Computed properties of Ba2CaTe3 (P-3m1)

This crystal was modelled from Ba2CaS3 (P-3m1) by replacing S by Te.

We optimised the atoms and lattice with plane-wave r2SCAN in VASP, keeping the symmetry. We then ran the hybrid HSE06 (VASP) on the result.

Computing times, on virtual CPUs of a shared Intel Xeon server
Method | k-points | One run
r2SCAN (VASP) | 7×7×3 | not given
GLLB-SC (GPAW) | 7×7×3 | 3.2 min on 2 CPUs
DD-RSH-CAM (VASP) | 4×4×1 | not given
HSE06 (VASP) | 4×4×2 | not given
One run is the wall time to compute the 6-atom cell from scratch, at fixed geometry with those k-points, plus any analysis of its bands, orbitals and charges, which differs between methods. One run of DD-RSH-CAM (VASP) leaves out the run for its permittivity. Semilocal runs correct the energies, forces and stresses of HSE06 (VASP) for a coarse k-mesh, and a single run's time leaves them out.

Spin-orbit coupling is left out of the gap, though the crystal holds Te. A mobility here is the drift mobility that phonons alone allow, with no impurities, defects or alloy disorder; a Hall mobility can be 0.6 to 2 times that. It is from the Boltzmann equation at the r2SCAN geometry, with bands fitted to a separate HSE06 run and spin–orbit coupling added. The phonons and couplings are PBEsol's, as the program for them takes no meta-GGA. The phonons are adjusted to match the speeds of sound and zone-centre vibrations of r2SCAN (VASP), and PBEsol's permittivity is lowered by a rule tuned to measured ones. In tests with r2SCAN the mobility was 0.7 to 1.2 times the highest measured one for the purest crystals (Si, Ge, GaAs and InP). Across 33 crystals this ratio was typically 1.3, as it was with PBEsol, and between 0.8 and 5 in four cases out of five. A change of under about 10% can be numerical. The HSE06 k-mesh is coarse, which can put its gap about 0.05 eV off.

The crystal is trigonal (P-3m1). Its primitive cell in extended XYZ format, in Å:
6
Lattice="4.8296 0 0 -2.4148 4.1826 0 0 0 11.877" pbc="T T T"
Te 0 0 5.939
Te 0 2.788 10.151
Te 2.415 1.394 1.726
Ca 0 0 0
Ba 0 2.788 3.836
Ba 2.415 1.394 8.041

Band gap (eV): r2SCAN gives 1.88, HSE06 gives 2.24
Formation energy (eV/atom): r2SCAN gives −2.030
Volume per atom (Å³): r2SCAN gives 39.99
Electron mobility at 300 K (mean over directions), in cm²/(V s): r2SCAN gives 57.5

In r2SCAN the gap is indirect; the valence edge is mainly Te p; the conduction edge is mainly Ba d and Ca d. GLLB-SC in the program GPAW disagrees on the band gap, giving 3.08 eV. Local-orbital LDA in the program SIESTA disagrees on the volume per atom, giving 36.90 Å³.

At 0 K, r2SCAN finds no imaginary vibration at the zone centre.